Crystal record: Nb2W3Mo4 (P-3m1)

The starting structure is a calculated one from the Alexandria database (agm005638576).

Our DFT code relaxed the cell in r2SCAN, with our DFT code's soft PAW datasets, plane waves to 500 eV, Gaussian smearing of 0.1 eV. That geometry also served for the hybrid HSE06 (our DFT code). A copy was also relaxed with PBEsol (our DFT code) and the machine-learned potential PET-OMat-S.

Computing times, on virtual CPUs of a shared AMD EPYC server
Method | k-points | One run
r2SCAN (our DFT code) | 8×8×4 | 38 s on 1 CPU
r2SCAN (VASP) | 8×8×4 | not given
PBEsol (our DFT code) | 8×8×4 | 22 s on 1 CPU
r2SCAN+SOC (our DFT code) | 8×8×4 | 50 s on 2 CPUs
HSE06 (our DFT code) | 8×8×4 | 46 s on 6 CPUs
HSEsol (our DFT code) | 8×8×4 | 1.9 min on 6 CPUs
PET-OMat-S | n/a | under 1 s on 1 CPU
One run is the wall time to compute the 9-atom cell from scratch, at fixed geometry with those k-points, plus any analysis of its bands, orbitals and charges, which differs between methods.

HSE06 tends to make a metal's bands too wide and its moments too large, so a GGA is often nearer to measurement. The density of states is a broadened average over interpolated bands, and can be 20% or more from the value at the Fermi level itself.

Formation energy (eV/atom): r2SCAN gives −0.096, PBEsol gives −0.093, PET-OMat-S gives −0.086
Volume per atom (Å³): r2SCAN gives 16.17, PBEsol gives 15.86, PET-OMat-S gives 16.39
Bulk modulus (GPa): PBEsol gives 273, PET-OMat-S gives 251
Density of states at E_F (states/eV per atom): r2SCAN gives 0.44, HSE06 gives 0.32, PBEsol gives 0.50
Shear modulus (GPa): PBEsol gives 123, PET-OMat-S gives 109
Debye temperature from elasticity (K): PBEsol gives 407, PET-OMat-S gives 385
Highest phonon at Γ (cm⁻¹): PBEsol gives 254, PET-OMat-S gives 246

It has no band gap in r2SCAN, and the states at the Fermi level are mainly Mo d and W d. It has none in HSE06 or HSEsol either.

At 0 K, PBEsol finds no imaginary vibration at the zone centre.

The crystal is trigonal (P-3m1). Its primitive cell in POSCAR format:
Nb2W3Mo4
1.0
4.4915 0 0
-2.2458 3.8898 0
0 0 8.3288
Nb Mo W
2 4 3
Direct
0.3333 0.6667 0.221
0.6667 0.3333 0.779
0 0 0.3372
0 0 0.6628
0.3333 0.6667 0.888
0.6667 0.3333 0.112
0 0 0
0.3333 0.6667 0.5592
0.6667 0.3333 0.4408